Relaxed structures: Ti4CN

Films of Ti4CN with (100) faces were cut to different thicknesses. Each has the bulk's composition, and bare surfaces. The in-plane lattice was held at the bulk's, and all atoms relaxed.

Ti4CN (I-4m2), relaxed in LDA (CP2K):
{"group": "I-4m2", "cell": {"a": 4.125, "c": 8.726}, "sites": [["C", "2d", 0, 0.5, 0.75], ["N", "2a", 0, 0, 0], ["Ti", "4e", 0, 0, 0.2324], ["Ti", "4f", 0, 0.5, 0.515]]}

The (100) surface of Ti4CN (I-4m2), 4.2 Å film, relaxed in PBEsol (VASP):
12
Lattice="8.8021 0 0 0 4.1589 0 0 0 15.0795" pbc="T T F"
C 6.64 0 6.341
N 4.368 2.079 6.435
Ti 4.573 0 6.623
Ti 8.705 0 6.555
Ti 2.332 2.079 6.647
Ti 6.391 2.079 6.625
Ti 6.733 0 8.433
Ti 1.99 0 8.455
Ti 0.172 2.079 8.457
Ti 4.303 2.079 8.524
N 8.769 0 8.645
C 2.238 2.079 8.739

The (100) surface of Ti4CN (I-4m2), 4.2 Å film, relaxed in LDA (CP2K):
12
Lattice="8.727 0 0 0 4.1248 0 0 0 15.0795" pbc="T T F"
C 6.582 0 6.365
N 4.332 2.062 6.451
Ti 4.531 0 6.627
Ti 8.627 0 6.555
Ti 2.314 2.062 6.643
Ti 6.34 2.062 6.633
Ti 1.976 0 8.446
Ti 6.677 0 8.436
Ti 0.168 2.062 8.453
Ti 4.264 2.062 8.524
N 8.696 0 8.628
C 2.219 2.062 8.715

The (100) surface of Ti4CN (I-4m2), 6.2 Å film, relaxed in PBEsol (VASP):
18
Lattice="8.8021 0 0 0 4.1589 0 0 0 17.159" pbc="T T F"
C 6.616 0 6.383
N 4.394 2.079 6.42
Ti 4.556 0 6.613
Ti 8.652 0 6.607
Ti 2.379 2.079 6.59
Ti 6.412 2.079 6.63
Ti 2.066 0 8.579
Ti 6.7 0 8.579
N 8.777 0 8.579
Ti 0.125 2.079 8.579
C 2.226 2.079 8.579
Ti 4.307 2.079 8.579
Ti 4.556 0 10.546
Ti 6.412 2.079 10.529
Ti 8.652 0 10.552
Ti 2.379 2.079 10.569
N 4.394 2.079 10.739
C 6.616 0 10.776

The (100) surface of Ti4CN (I-4m2), 6.2 Å film, relaxed in LDA (CP2K):
18
Lattice="8.727 0 0 0 4.1248 0 0 0 17.159" pbc="T T F"
C 6.559 0 6.407
N 4.358 2.062 6.441
Ti 4.515 0 6.622
Ti 8.579 0 6.62
Ti 2.358 2.062 6.604
Ti 6.36 2.062 6.64
Ti 2.047 0 8.579
Ti 6.642 0 8.579
N 8.703 0 8.579
Ti 0.124 2.062 8.579
C 2.207 2.062 8.579
Ti 4.272 2.062 8.579
Ti 4.515 0 10.537
Ti 8.579 0 10.539
Ti 6.36 2.062 10.519
Ti 2.358 2.062 10.555
N 4.358 2.062 10.718
C 6.559 0 10.752

The (100) surface of Ti4CN (I-4m2), 8.3 Å film, relaxed in PBEsol (VASP):
24
Lattice="8.8021 0 0 0 4.1589 0 0 0 19.2385" pbc="T T F"
C 6.616 0 6.381
N 4.391 2.079 6.453
Ti 4.559 0 6.64
Ti 8.658 0 6.583
Ti 2.374 2.079 6.598
Ti 6.401 2.079 6.627
Ti 2.056 0 8.538
Ti 0.135 2.079 8.531
Ti 6.735 0 8.576
N 8.791 0 8.573
C 2.214 2.079 8.6
Ti 4.284 2.079 8.626
C 6.615 0 10.639
Ti 8.685 0 10.613
Ti 4.536 0 10.708
Ti 2.334 2.079 10.662
N 4.39 2.079 10.665
Ti 6.457 2.079 10.7
Ti 2 0 12.611
Ti 6.775 0 12.64
Ti 0.158 2.079 12.598
Ti 4.257 2.079 12.656
N 8.792 0 12.785
C 2.215 2.079 12.858

The (100) surface of Ti4CN (I-4m2), 8.3 Å film, relaxed in LDA (CP2K):
24
Lattice="8.727 0 0 0 4.1248 0 0 0 19.2385" pbc="T T F"
C 6.558 0 6.418
N 4.355 2.062 6.485
Ti 8.584 0 6.606
Ti 2.352 2.062 6.619
Ti 6.349 2.062 6.649
Ti 4.516 0 6.662
Ti 2.039 0 8.547
Ti 0.134 2.062 8.542
Ti 6.679 0 8.588
N 8.717 0 8.582
C 2.195 2.062 8.606
Ti 4.247 2.062 8.635
C 6.559 0 10.633
Ti 8.61 0 10.603
Ti 4.497 0 10.697
Ti 2.315 2.062 10.65
N 4.354 2.062 10.657
Ti 6.402 2.062 10.692
Ti 1.986 0 12.589
Ti 6.715 0 12.619
Ti 0.153 2.062 12.577
Ti 4.221 2.062 12.632
N 8.719 0 12.753
C 2.195 2.062 12.82
